ZrTe2O8 (P-3m1)

This crystal was built from ZrMo2O8 (P-3m1) by replacing Mo by Te.

We optimised the atoms and lattice with plane-wave PBE+D3(BJ) in VASP, keeping the symmetry. We then ran the hybrid HSE06 (VASP) on the result. For comparison we relaxed it with the machine-learned potential PET-OMAD-S+D3(BJ).

Computing times, on virtual CPUs of a shared server
Method | k-points | One run
PBE+D3(BJ) (VASP) | 5×5×4 | 1.7 min on 1 CPU
HSE06 (VASP) | 3×3×3 | 5.7 min on 6 CPUs
PET-OMAD-S+D3(BJ) | n/a | under 1 s on 1 CPU
One run is the wall time to compute the 11-atom cell from scratch, at fixed geometry with those k-points, plus any analysis of its bands, orbitals and charges, which differs between methods.

A machine-learned potential finds that this structure, once disturbed, distorts and gains at least 85 meV per atom. Spin-orbit coupling is left out of the properties listed below, though the crystal holds Te.

The crystal is trigonal, P-3m1 (No. 164), with a = 5.805 Å, c = 6.495 Å. Its sites are O 2d (2/3, 1/3, 0.422), 6i (0.1658, 0.3315, 0.188); Zr 1a (0, 0, 0); Te 2d (1/3, 2/3, 0.300). Zr has 6 O at 2.06 Å; Te has 4 O at 1.81 to 1.84 Å.

At 0 K, PBE+D3(BJ) finds it unstable, with imaginary vibration at the zone centre (down to 46i cm⁻¹).

Property | Method and value
Band gap (eV) | PBE+D3(BJ) gives 2.58, HSE06 gives 4.36
Formation energy (eV/atom) | PBE+D3(BJ) gives −1.431
Volume per atom (Å³) | PBE+D3(BJ) gives 17.23, PET-OMAD-S+D3(BJ) gives 17.37
Mean static permittivity | PBE+D3(BJ) gives 14.4
Harmonic-mean electron mass (m_e) | PBE+D3(BJ) gives 0.590
Long-wavelength refractive index | PBE+D3(BJ) gives 1.91

In PBE+D3(BJ) the gap is direct; the valence edge is mainly O p; the conduction edge is mainly O p and Te s.